KTlSi (P-6m2)

KTlSi was modelled from KGaSi (P-6m2) by replacing Ga by Tl.

VASP relaxed the cell in r2SCAN, with PBE PAW potentials (Si, K_sv, Tl_d), a 450 eV cutoff, Gaussian smearing of 0.1 eV. A copy was also relaxed with PBEsol (Quantum ESPRESSO), the machine-learned potential PET-MAD-S 1.6 and GAM (VASP).

Computing times, on virtual CPUs of a shared Intel Xeon server
Method | k-points | One run
r2SCAN (VASP) | 11×11×7 | not given
PBEsol (Quantum ESPRESSO) | 11×11×7 | 2.1 min on 1 CPU
GAM (VASP) | 11×11×7 | not given
r2SCAN+D4 (VASP) | 11×11×7 | not given
HSE06 (VASP) | 10×10×6 | not given
PET-MAD-S 1.6 | n/a | under 1 s on 1 CPU
One run is the wall time to compute the 3-atom cell from scratch, at fixed geometry with those k-points, plus any analysis of its bands, orbitals and charges, which differs between methods. HSE06 (VASP) takes its exact exchange from every second k-point along each axis.

GAM is a nonseparable gradient functional of the Minnesota family, made for molecules, including those with transition metals. The density of states is a broadened average over interpolated bands, and can be 20% or more from the value at the Fermi level itself.

The crystal is hexagonal (P-6m2). Its primitive cell in POSCAR format:
KTlSi
1.0
4.5162 0 0
-2.2581 3.9112 0
0 0 5.4555
Si K Tl
1 1 1
Direct
0.6667 0.3333 0.5
0 0 0
0.3333 0.6667 0.5

Property | Method and value
Formation energy (eV/atom) | r2SCAN gives 0.052, PBEsol gives 0.103, PET-MAD-S 1.6 gives 0.042, GAM gives 0.326
Volume per atom (Å³) | r2SCAN gives 32.12, PBEsol gives 31.51, PET-MAD-S 1.6 gives 31.95, GAM gives 34.14
Bulk modulus (GPa) | PBEsol gives 26, PET-MAD-S 1.6 gives 25, GAM gives 22
Density of states at E_F (states/eV per atom) | r2SCAN gives 0.08, PBEsol gives 0.12, GAM gives 0.10
Shear modulus (GPa) | PBEsol gives 16, PET-MAD-S 1.6 gives 18, GAM gives 14
Debye temperature from elasticity (K) | PBEsol gives 192, PET-MAD-S 1.6 gives 201, GAM gives 179

It has no band gap in r2SCAN, and the states at the Fermi level are mainly Si p and Tl p. It has none in HSE06 either.

At 0 K, PBEsol finds a vibration that is very soft or unstable. In r2SCAN it is unstable against its elements.